Relaxed structures: TaNbN2

In TaNbN2, every Ta atom was replaced by V, Zr or Ru. Each began in the structure of TaNbN2, and the atoms and the lattice relaxed within its symmetry.

ZrNbN2 (Pmm2), held on the lattice of TaNbN2, relaxed in PBEsol (VASP):
{"group": "Pmm2", "cell": {"a": 2.865, "b": 2.931, "c": 5.074}, "sites": [["N", "1a", 0, 0, 0.6578], ["N", "1b", 0, 0.5, 0.1768], ["Nb", "1d", 0.5, 0.5, 0.4971], ["Zr", "1c", 0.5, 0, 0.0016]]}
